Relaxed structures: Zr2ZnN

One point defect at a time was put into Zr2ZnN: N vacancy; Zn vacancy; Zr vacancy. The perfect cell has 32 atoms. Its lattice was held, and the atoms relaxed.

A neutral N vacancy in Zr2ZnN (P63/mmc), 32-atom cell, relaxed in r2SCAN:
{"group": "P-3m1", "cell": {"a": 6.561, "c": 13.991}, "sites": [["N", "1b", 0, 0, 0.5], ["N", "3e", 0, 0.5, 0], ["N", "3f", 0, 0.5, 0.5], ["Zn", "2d", "1/3", "2/3", 0.7489], ["Zn", "6i", 0.1669, 0.3337, 0.2495], ["Zr", "2d", "1/3", "2/3", 0.0863], ["Zr", "2d", "1/3", "2/3", 0.4115], ["Zr", "6i", 0.1662, 0.3324, 0.5887], ["Zr", "6i", 0.1716, 0.3431, 0.9097]]}

A neutral N vacancy in Zr2ZnN (P63/mmc), 32-atom cell, relaxed in PBEsol:
{"group": "P-3m1", "cell": {"a": 6.508, "c": 13.884}, "sites": [["N", "1b", 0, 0, 0.5], ["N", "3e", 0, 0.5, 0], ["N", "3f", 0, 0.5, 0.5], ["Zn", "2d", "1/3", "2/3", 0.7489], ["Zn", "6i", 0.1663, 0.3325, 0.2494], ["Zr", "2d", "1/3", "2/3", 0.0865], ["Zr", "2d", "1/3", "2/3", 0.4113], ["Zr", "6i", 0.1662, 0.3323, 0.5884], ["Zr", "6i", 0.1713, 0.3427, 0.9099]]}

A neutral Zn vacancy in Zr2ZnN (P63/mmc), 32-atom cell, relaxed in r2SCAN:
{"group": "P-6m2", "cell": {"a": 6.561, "c": 13.991}, "sites": [["N", "2h", "1/3", "2/3", 0.2466], ["N", "6n", 0.333, 0.1665, 0.2487], ["Zn", "1f", "2/3", "1/3", 0.5], ["Zn", "3j", 0.5114, 0.0228, 0], ["Zn", "3k", 0.1689, 0.3377, 0.5], ["Zr", "2g", 0, 0, 0.3354], ["Zr", "2i", "2/3", "1/3", 0.161], ["Zr", "6n", 0.0003, 0.5002, 0.3368], ["Zr", "6n", 0.1677, 0.3355, 0.1574]]}

A neutral Zn vacancy in Zr2ZnN (P63/mmc), 32-atom cell, relaxed in PBEsol:
{"group": "P-6m2", "cell": {"a": 6.508, "c": 13.884}, "sites": [["N", "2g", 0, 0, 0.247], ["N", "6n", 0.5003, 0.0007, 0.2486], ["Zn", "1d", "1/3", "2/3", 0.5], ["Zn", "3j", 0.1772, 0.3544, 0], ["Zn", "3k", 0.3324, 0.1662, 0.5], ["Zr", "2h", "1/3", "2/3", 0.1614], ["Zr", "2i", "2/3", "1/3", 0.3353], ["Zr", "6n", 0.1664, 0.3329, 0.3366], ["Zr", "6n", 0.3308, 0.1654, 0.1579]]}

A neutral Zr vacancy in Zr2ZnN (P63/mmc), 32-atom cell, relaxed in r2SCAN:
{"group": "P3m1", "cell": {"a": 6.561, "c": 13.991}, "sites": [["N", "1b", "1/3", "2/3", 0.0018], ["N", "1b", "1/3", "2/3", 0.5021], ["N", "3d", 0.3317, 0.1659, 0.0023], ["N", "3d", 0.3535, 0.1767, 0.4922], ["Zn", "1a", 0, 0, 0.2525], ["Zn", "1c", "2/3", "1/3", 0.7509], ["Zn", "3d", 0.0389, 0.5194, 0.2504], ["Zn", "3d", 0.1891, 0.3782, 0.7541], ["Zr", "1a", 0, 0, 0.9074], ["Zr", "1c", "2/3", "1/3", 0.0941], ["Zr", "1c", "2/3", "1/3", 0.3933], ["Zr", "3d", 0.1642, 0.3284, 0.4169], ["Zr", "3d", 0.1659, 0.3318, 0.0891], ["Zr", "3d", 0.5015, 0.0031, 0.9142], ["Zr", "3d", 0.5069, 0.0138, 0.584]]}

A neutral Zr vacancy in Zr2ZnN (P63/mmc), 32-atom cell, relaxed in PBEsol:
{"group": "P3m1", "cell": {"a": 6.508, "c": 13.884}, "sites": [["N", "1b", "1/3", "2/3", 0.001], ["N", "1b", "1/3", "2/3", 0.5032], ["N", "3d", 0.3325, 0.1662, 0.0017], ["N", "3d", 0.3523, 0.1762, 0.4927], ["Zn", "1a", 0, 0, 0.2524], ["Zn", "1c", "2/3", "1/3", 0.7504], ["Zn", "3d", 0.0355, 0.5177, 0.2502], ["Zn", "3d", 0.1844, 0.3689, 0.7539], ["Zr", "1a", 0, 0, 0.909], ["Zr", "1c", "2/3", "1/3", 0.093], ["Zr", "1c", "2/3", "1/3", 0.3952], ["Zr", "3d", 0.1645, 0.3291, 0.4173], ["Zr", "3d", 0.1659, 0.3318, 0.0886], ["Zr", "3d", 0.5016, 0.0033, 0.9138], ["Zr", "3d", 0.5066, 0.0131, 0.5844]]}
